ZrNbB4 (Immm)

This crystal was derived from ZrB2 (P6/mmm) by replacing 50% of the Zr by Nb in an ordered pattern.

How was it computed?
Structure relaxed by PBEsol in the program GPAW. Relaxed separately: the machine-learned potential PET-OMat-S.

Computing times, on virtual CPUs of a shared server
Method | k-points | One run
PBEsol (GPAW) | 14×14×14 | 92 s on 8 CPUs
r2SCAN (VASP) | 14×14×14 | not given
PET-OMat-S | n/a | under 1 s on 1 CPU
One run is the wall time to compute the 6-atom cell from scratch, at fixed geometry with those k-points, plus any analysis of its bands, orbitals and charges, which differs between methods.

The plasma energy is the unscreened one, from the bands' slopes on the Fermi surface, which was sampled on a fine grid of its own, and not on the k-mesh. It is not the plasmon's energy, which is shifted by transitions between bands. Among metals that have been measured, Drude fits to optical data mostly come within 10% of such values for simple and noble metals. They are up to about 40% lower for transition metals and their compounds, and lower still for strongly correlated ones. The mean over directions is a root mean square. The product ρλ of resistivity and mean free path follows from the Fermi surface alone, which was sampled on a fine grid of its own, and not on the k-mesh. It assumes one mean free path λ for all electrons, and gives neither ρ nor λ by itself. The smaller it is, the less resistivity a thin film's or wire's surfaces add. As a guide to real films it is rough: among metals that have been measured, fits to resistivity against thickness match it for some, and are larger for most, at times tenfold. The mean over directions is a harmonic one.

Where are the atoms?
The crystal is orthorhombic, Immm (No. 71), with a = 3.126 Å, b = 5.405 Å, c = 6.766 Å. Its sites are B 8l (0, 0.334, 0.251); Nb 2a (0, 0, 0); Zr 2c (0, 0, 1/2).

What is known of its stability?
At 0 K, PET-OMat-S finds no imaginary vibration in a supercell of 48 atoms.

What does the calculation predict?
Formation energy (eV/atom): PBEsol gives −0.947, PET-OMat-S gives −0.861
Volume per atom (Å³): PBEsol gives 9.53, PET-OMat-S gives 9.79
Drude plasma energy (mean over directions), in eV: PBEsol gives 6.64
Resistivity times mean free path, ρλ (mean over directions), in 10⁻¹⁶ Ω m²: PBEsol gives 9.63

It has no band gap in PBEsol, and the states at the Fermi level are mainly Nb d and Zr d.